Relaxed structures: Ba2BiInSe5

The amount of Ti in Ba2BiInSe5 was varied, by putting it in place of one Bi atom in cells of 54 and 36 atoms. In each cell the atoms and the lattice relaxed.

Ba2BiInSe5 (Cmc21), relaxed in HSE06:
{"group": "Cmc2_1", "cell": {"a": 4.327, "b": 19.288, "c": 13.338}, "sites": [["Ba", "4a", 0, 0.1133, 0.9982], ["Ba", "4a", 0, 0.1286, 0.6253], ["Bi", "4a", 0, 0.2161, 0.3367], ["In", "4a", 0, 0.4407, 0.756], ["Se", "4a", 0, 0.0459, 0.3666], ["Se", "4a", 0, 0.2836, 0.9812], ["Se", "4a", 0, 0.3131, 0.6813], ["Se", "4a", 0, 0.3563, 0.3144], ["Se", "4a", 0, 0.4965, 0.0879]]}

Ba2BiInSe5 (Cmc21), relaxed in PBEsol:
{"group": "Cmc2_1", "cell": {"a": 4.302, "b": 18.955, "c": 13.054}, "sites": [["Ba", "4a", 0, 0.1133, 0.999], ["Ba", "4a", 0, 0.1286, 0.626], ["Bi", "4a", 0, 0.2162, 0.3357], ["In", "4a", 0, 0.4418, 0.7565], ["Se", "4a", 0, 0.0469, 0.3713], ["Se", "4a", 0, 0.284, 0.9835], ["Se", "4a", 0, 0.3116, 0.6774], ["Se", "4a", 0, 0.3601, 0.3147], ["Se", "4a", 0, 0.4955, 0.0835]]}

Ba2BiInSe5 (Cmc21), relaxed in r2SCAN:
{"group": "Cmc2_1", "cell": {"a": 4.344, "b": 19.282, "c": 13.347}, "sites": [["Ba", "4a", 0, 0.1133, 0.9987], ["Ba", "4a", 0, 0.1288, 0.6258], ["Bi", "4a", 0, 0.2163, 0.3369], ["In", "4a", 0, 0.4414, 0.7555], ["Se", "4a", 0, 0.0452, 0.3659], ["Se", "4a", 0, 0.2841, 0.9818], ["Se", "4a", 0, 0.3131, 0.681], ["Se", "4a", 0, 0.357, 0.3149], ["Se", "4a", 0, 0.4961, 0.087]]}

Ti substituting for Bi in Ba2BiInSe5 (Cmc21), 16.7% Ti, spin-polarized, relaxed in HSE06:
54
Lattice="-6.4636 9.58 0.0166 6.4636 9.58 0.0166 0 -0.0228 -13.3307" pbc="T T T"
Ba 0.008 2.134 -13.289
Ba -2.163 11.714 -13.272
Ba 2.155 11.735 -13.297
Se -0.015 5.403 -13.078
Se -2.139 14.983 -13.062
Se 2.155 14.995 -13.047
Se -2.155 8.677 -11.541
Se 2.155 8.678 -11.539
Se 0.001 18.257 -11.525
Bi -2.158 5.416 -11.146
Bi 2.155 5.402 -11.14
Bi 0.003 14.996 -11.129
Se -4.309 12.287 -10.813
Se -0.001 12.293 -10.827
Se 4.31 12.293 -10.827
In -4.309 8.447 -10.051
In -0.004 8.443 -10.056
In 4.313 8.443 -10.056
Se 0.005 5.969 -9.066
Se -2.16 15.549 -9.049
Se 2.155 15.554 -9.047
Ba -0.018 2.487 -8.279
Ba -2.136 12.067 -8.262
Ba 2.155 12.055 -8.285
Se -4.309 9.637 -7.803
Se -0.008 9.628 -7.806
Se 4.317 9.628 -7.806
Ba -2.176 7.339 -6.622
Ba 2.155 7.401 -6.644
Ba 0.022 16.919 -6.605
Se 2.155 4.141 -6.372
Se -2.266 4.071 -6.254
Se 0.111 13.651 -6.238
Se 0.012 0.876 -4.896
Se -2.167 10.456 -4.879
Se 2.155 10.745 -4.911
Bi -0.051 4.151 -4.465
Ti 2.155 13.67 -4.466
Bi -2.104 13.731 -4.448
Se -4.309 6.572 -4.221
Se 0.004 6.861 -4.192
Se 4.305 6.861 -4.192
In -4.309 10.737 -3.383
In -0.006 10.742 -3.428
In 4.315 10.742 -3.428
Se -2.37 3.649 -2.572
Se 0.216 13.229 -2.556
Se 2.155 3.572 -2.342
Ba -2.17 7.077 -1.713
Ba 2.155 7.097 -1.653
Ba 0.016 16.657 -1.697
Se -4.309 9.476 -1.168
Se -0.002 9.527 -1.193
Se 4.311 9.527 -1.193

Ti substituting for Bi in Ba2BiInSe5 (Cmc21), 16.7% Ti, spin-polarized, relaxed in PBEsol:
54
Lattice="-6.4425 9.3964 0.0089 6.4425 9.3964 0.0089 0 -0.0121 -13.0254" pbc="T T T"
Ba 0.004 2.104 -12.998
Ba -2.152 11.501 -12.99
Ba 2.148 11.517 -13.012
Se -0.008 5.316 -12.809
Se -2.14 14.712 -12.8
Se 2.148 14.723 -12.783
Se -2.149 8.491 -11.363
Se 0.001 17.888 -11.354
Se 2.148 8.496 -11.348
Bi -2.15 5.321 -10.873
Bi 2.148 5.303 -10.872
Bi 0.002 14.718 -10.864
Se -4.295 11.977 -10.568
Se -0.009 11.987 -10.59
Se 4.304 11.987 -10.59
In -4.295 8.331 -9.85
In -0.009 8.326 -9.854
In 4.304 8.326 -9.854
Se 0 5.842 -8.805
Se -2.148 15.238 -8.796
Se 2.148 15.24 -8.808
Ba -0.022 2.465 -8.083
Ba 2.148 11.817 -8.131
Ba -2.125 11.861 -8.075
Se -4.295 9.485 -7.574
Se -0.021 9.476 -7.579
Se 4.316 9.476 -7.579
Ba -2.165 7.21 -6.5
Ba 2.148 7.3 -6.485
Ba 0.017 16.607 -6.491
Se 2.148 4.077 -6.233
Se -2.328 3.982 -6.098
Se 0.18 13.379 -6.089
Se 0.01 0.874 -4.857
Se 2.148 10.478 -4.878
Se -2.157 10.27 -4.848
Ti 2.148 13.464 -4.408
Bi -0.037 4.077 -4.331
Bi -2.111 13.473 -4.322
Se -4.295 6.5 -4.133
Se -0.01 6.805 -4.092
Se 4.305 6.805 -4.092
In 0.009 10.484 -3.381
In 4.286 10.484 -3.381
In -4.295 10.504 -3.343
Se -2.424 3.601 -2.516
Se 0.276 12.998 -2.508
Se 2.148 3.547 -2.264
Ba -2.159 6.943 -1.656
Ba 2.148 6.982 -1.621
Ba 0.011 16.339 -1.647
Se -4.295 9.284 -1.099
Se -0.01 9.328 -1.102
Se 4.305 9.328 -1.102

Ti substituting for Bi in Ba2BiInSe5 (Cmc21), 16.7% Ti, spin-polarized, relaxed in r2SCAN:
54
Lattice="-6.4868 9.5792 0.0147 6.4868 9.5792 0.0147 0 -0.0201 -13.3304" pbc="T T T"
Ba 0.003 2.138 -13.302
Ba -2.165 11.717 -13.288
Ba 2.162 11.735 -13.306
Se -0.014 5.414 -13.087
Se -2.148 14.994 -13.072
Se 2.162 15.005 -13.056
Se -2.163 8.687 -11.542
Se 2.162 8.687 -11.537
Se 0 18.266 -11.527
Bi -2.166 5.414 -11.146
Bi 2.162 5.399 -11.143
Bi 0.004 14.994 -11.131
Se -4.325 12.272 -10.821
Se -0.002 12.281 -10.833
Se 4.327 12.281 -10.833
In -4.325 8.462 -10.052
In -0.005 8.456 -10.056
In 4.33 8.456 -10.056
Se 0.002 5.972 -9.059
Se -2.164 15.551 -9.044
Se 2.162 15.557 -9.047
Ba -0.02 2.499 -8.279
Ba -2.143 12.079 -8.264
Ba 2.162 12.059 -8.287
Se -4.325 9.649 -7.798
Se -0.012 9.639 -7.801
Se 4.337 9.639 -7.801
Ba -2.181 7.347 -6.636
Ba 2.162 7.418 -6.639
Ba 0.018 16.927 -6.621
Se 2.162 4.139 -6.376
Se -2.293 4.067 -6.248
Se 0.131 13.646 -6.233
Se 0.011 0.861 -4.891
Se -2.173 10.44 -4.876
Se 2.162 10.669 -4.921
Bi -0.048 4.154 -4.461
Ti 2.162 13.705 -4.488
Bi -2.115 13.733 -4.446
Se -4.325 6.593 -4.231
Se -0.002 6.872 -4.194
Se 4.326 6.872 -4.194
In -4.325 10.723 -3.383
In 0.005 10.722 -3.431
In 4.32 10.722 -3.431
Se -2.391 3.641 -2.577
Se 0.229 13.22 -2.562
Se 2.162 3.573 -2.342
Ba -2.176 7.076 -1.709
Ba 2.162 7.099 -1.657
Ba 0.014 16.655 -1.694
Se -4.325 9.47 -1.16
Se -0.003 9.52 -1.182
Se 4.328 9.52 -1.182

Ti substituting for Bi in Ba2BiInSe5 (Cmc21), 25% Ti, spin-polarized, relaxed in HSE06:
36
Lattice="-8.6037 0.0028 0 2.154 -9.5593 -0.0248 4.3019 0.0327 13.3013" pbc="T T T"
Ba -6.452 -7.414 0.034
Ba -2.15 -7.388 -0.011
Se -6.454 -4.161 0.211
Se -2.149 -4.127 0.253
Se -4.294 -0.886 1.753
Se 0.004 -0.881 1.765
Bi -4.303 -4.142 2.161
Bi 0.004 -4.143 2.162
Se -4.298 -6.84 2.471
Se -0.008 -6.839 2.471
In -6.442 -1.1 3.247
In -2.152 -1.106 3.253
Se -2.149 -3.587 4.247
Se 2.151 -3.578 4.234
Ba 2.151 -7.056 5.023
Ba -2.149 -7.025 5.061
Se -4.292 -9.481 5.475
Se -0.003 -9.489 5.478
Ba -4.319 -2.211 6.675
Ba 0.022 -2.203 6.657
Se -4.4 -5.466 7.067
Se 0.101 -5.459 7.06
Se -2.153 -8.64 8.376
Se 2.149 -8.374 8.355
Bi -2.14 -5.371 8.835
Ti 2.152 -5.441 8.833
Se 2.142 -2.95 9.072
Se -2.135 -2.663 9.089
In -0.001 -8.359 9.846
In 4.301 -8.337 9.837
Se 0.225 -5.892 10.748
Se 4.077 -5.881 10.752
Ba 0.017 -2.472 11.592
Ba 4.286 -2.459 11.567
Se -2.151 -0.032 12.096
Se 2.148 -0.029 12.077

Ti substituting for Bi in Ba2BiInSe5 (Cmc21), 25% Ti, spin-polarized, relaxed in PBEsol:
36
Lattice="-8.5796 0.0017 -0.0004 2.1467 -9.3735 -0.0165 4.2904 0.022 12.9868" pbc="T T T"
Ba -6.436 -7.256 0.007
Ba -2.145 -7.249 -0.008
Se -6.436 -4.065 0.182
Se -2.145 -4.041 0.223
Se -4.278 -0.898 1.631
Se 0.005 -0.885 1.649
Bi -4.291 -4.065 2.134
Bi 0.002 -4.064 2.133
Se -4.284 -6.789 2.42
Se -0.013 -6.787 2.419
In -6.419 -1.04 3.145
In -2.146 -1.042 3.152
Se -2.142 -3.536 4.208
Se 2.142 -3.528 4.184
Ba 2.143 -6.927 4.892
Ba -2.144 -6.86 4.964
Se -4.268 -9.274 5.409
Se -0.017 -9.28 5.412
Ba -4.302 -2.17 6.5
Ba 0.018 -2.135 6.498
Se -4.452 -5.385 6.929
Se 0.162 -5.366 6.922
Se -2.149 -8.479 8.118
Se 2.142 -8.308 8.094
Ti 2.143 -5.289 8.602
Bi -2.132 -5.276 8.676
Se 2.142 -2.847 8.863
Se -2.133 -2.551 8.887
In 0.012 -8.267 9.594
In 4.273 -8.226 9.583
Se 0.27 -5.766 10.493
Se 4.02 -5.747 10.502
Ba 0.014 -2.419 11.331
Ba 4.28 -2.41 11.317
Se -2.148 -0.055 11.884
Se 2.147 -0.053 11.853

Ti substituting for Bi in Ba2BiInSe5 (Cmc21), 25% Ti, spin-polarized, relaxed in r2SCAN:
36
Lattice="-8.6364 0.002 0.0001 2.1613 -9.5608 -0.0216 4.3181 0.0286 13.293" pbc="T T T"
Ba -6.478 -7.409 0.009
Ba -2.159 -7.394 -0.009
Se -6.478 -4.152 0.203
Se -2.158 -4.121 0.249
Se -4.31 -0.883 1.748
Se 0.003 -0.872 1.762
Bi -4.32 -4.151 2.164
Bi 0.004 -4.15 2.163
Se -4.316 -6.857 2.47
Se -0.006 -6.856 2.47
In -6.467 -1.09 3.243
In -2.161 -1.096 3.249
Se 2.158 -3.576 4.239
Se -2.157 -3.586 4.257
Ba 2.158 -7.055 5.024
Ba -2.158 -7.011 5.069
Se -4.303 -9.473 5.478
Se -0.01 -9.48 5.481
Ba -4.332 -2.204 6.661
Ba 0.018 -2.181 6.655
Se -4.439 -5.474 7.075
Se 0.123 -5.463 7.069
Se 2.157 -8.476 8.341
Se -2.162 -8.66 8.379
Bi -2.149 -5.371 8.843
Ti 2.158 -5.402 8.81
Se 2.153 -2.93 9.064
Se -2.147 -2.656 9.088
In 0.011 -8.387 9.837
In 4.304 -8.363 9.828
Se 0.24 -5.907 10.736
Se 4.078 -5.896 10.741
Ba 0.015 -2.47 11.592
Ba 4.304 -2.461 11.572
Se -2.16 -0.039 12.103
Se 2.158 -0.039 12.081
